Relaxed structures: VSn4S5Se5

The amount of Cl in VSn4S5Se5 was varied, by putting it in place of one S atom (site 5 of 5) in cells of 30 and 15 atoms. In each cell the atoms and the lattice relaxed.

Cl substituting for S (site 5 of 5) in VSn4S5Se5 (Cm), 10% Cl, spin-polarized, relaxed in PBE+D3(BJ) (VASP):
30
Lattice="0.0011 7.4144 0.0048 2.2064 -0.0051 -8.4702 -11.3097 -1.8551 0.3429" pbc="T T T"
Se -7.314 0.008 -7.409
Se -7.309 3.687 -7.391
S -2.286 -0.01 -7.285
S -2.287 3.706 -7.269
Sn -0.523 1.846 -6.711
Sn -0.539 5.556 -6.704
S 1.194 -0.009 -6.1
S 1.191 3.703 -6.101
Cl -5.006 5.556 -5.487
S -4.934 1.853 -5.381
Sn -3.195 0.076 -4.876
Sn -3.185 3.617 -4.85
Se -1.467 5.563 -4.153
Se -1.337 1.834 -4.114
Se -7.442 0.001 -3.933
Se -7.436 3.708 -3.924
V -5.75 1.848 -3.036
V -5.978 5.564 -2.994
S -4.39 -0.061 -2.616
S -4.397 3.754 -2.599
Se -10.384 1.874 -2.228
Se -10.311 5.544 -2.201
Sn -8.531 0.048 -1.499
Sn -8.505 3.661 -1.475
S -6.752 1.843 -0.887
S -6.76 5.57 -0.895
Se -1.875 1.847 -0.771
Se -1.876 5.57 -0.765
Sn -0.035 3.713 -0.035
Sn -0.008 7.41 -0.019

Cl substituting for S (site 5 of 5) in VSn4S5Se5 (Cm), 20% Cl, spin-polarized, relaxed in PBE+D3(BJ) (VASP):
15
Lattice="0 3.7115 0 -2.1573 0 8.484 11.4038 -1.8558 -0.2541" pbc="T T T"
Se 1.782 1.856 0.733
S 6.885 1.856 1.015
Sn 8.691 0 1.527
S 10.396 1.856 2.126
Cl 4.217 0 2.68
Sn 6.117 1.856 3.44
Se 7.866 0 4.144
Se 1.628 1.856 4.182
V 3.238 0 4.999
S 4.727 1.856 5.512
Se -1.211 0 5.943
Sn 0.664 1.856 6.664
S 2.41 0 7.202
Se 7.335 0 7.482
Sn 9.228 1.856 8.19
